Relaxed structures: SnSi2O6

A uniaxial stress strained SnSi2O6 along [010]. Positive strain is tensile. Indices refer to the conventional cell of the ordered crystal (C222). The atoms and the rest of the lattice relaxed, so that the only stress is the imposed one.

SnSi2O6 (C222), unstable to distortion according to a learned potential, relaxed in LDA (Quantum ESPRESSO):
{"group": "C222", "cell": {"a": 5.155, "b": 9.431, "c": 5.818}, "sites": [["O", "4g", 0, 0.2338, 0], ["O", "8l", 0.2324, 0.39, 0.6842], ["Si", "4k", 0.25, 0.25, 0.8402], ["Sn", "2c", 0, 0.5, 0.5]]}

SnSi2O6 (C222), -1% uniaxial strain along [010], relaxed in LDA (Quantum ESPRESSO):
{"group": "C222", "cell": {"a": 5.16, "b": 9.336, "c": 5.851}, "sites": [["O", "4g", 0, 0.2339, 0], ["O", "8l", 0.2331, 0.3911, 0.6856], ["Si", "4k", 0.25, 0.25, 0.8413], ["Sn", "2c", 0, 0.5, 0.5]]}

SnSi2O6 (C222), +1% uniaxial strain along [010], relaxed in LDA (Quantum ESPRESSO):
{"group": "C222", "cell": {"a": 5.151, "b": 9.525, "c": 5.785}, "sites": [["O", "4g", 0, 0.2335, 0], ["O", "8l", 0.2315, 0.3889, 0.6829], ["Si", "4k", 0.25, 0.25, 0.8391], ["Sn", "2c", 0, 0.5, 0.5]]}

SnSi2O6 (C222), +2% uniaxial strain along [010], relaxed in LDA (Quantum ESPRESSO):
{"group": "C222", "cell": {"a": 5.147, "b": 9.619, "c": 5.75}, "sites": [["O", "4g", 0, 0.2334, 0], ["O", "8l", 0.2309, 0.3878, 0.6814], ["Si", "4k", 0.25, 0.25, 0.8379], ["Sn", "2c", 0, 0.5, 0.5]]}

SnSi2O6 (C222), +2% uniaxial strain along [010], other dimensions held, relaxed in LDA (Quantum ESPRESSO):
{"group": "C222", "cell": {"a": 5.155, "b": 9.619, "c": 5.818}, "sites": [["O", "4g", 0, 0.2317, 0], ["O", "8l", 0.2265, 0.3875, 0.6836], ["Si", "4k", 0.25, 0.25, 0.8395], ["Sn", "2c", 0, 0.5, 0.5]]}
